Relaxed structures: RbNbF3

In RbNbF3 at 12 GPa, every Rb atom was replaced by Na or K. Each began in the structure of RbNbF3, and the atoms and the lattice relaxed at 12 GPa within its symmetry.

RbNbF3 (Pm-3m), at 12 GPa, relaxed in PBE (GPAW):
{"group": "Pm-3m", "cell": {"a": 4.177}, "sites": [["F", "3c", 0, 0.5, 0.5], ["Nb", "1b", 0.5, 0.5, 0.5], ["Rb", "1a", 0, 0, 0]]}

NaNbF3 (Pm-3m), at 12 GPa, relaxed in PBE (GPAW):
{"group": "Pm-3m", "cell": {"a": 4.103}, "sites": [["F", "3c", 0, 0.5, 0.5], ["Na", "1a", 0, 0, 0], ["Nb", "1b", 0.5, 0.5, 0.5]]}

KNbF3 (Pm-3m), at 12 GPa, relaxed in PBE (GPAW):
{"group": "Pm-3m", "cell": {"a": 4.147}, "sites": [["F", "3c", 0, 0.5, 0.5], ["K", "1a", 0, 0, 0], ["Nb", "1b", 0.5, 0.5, 0.5]]}
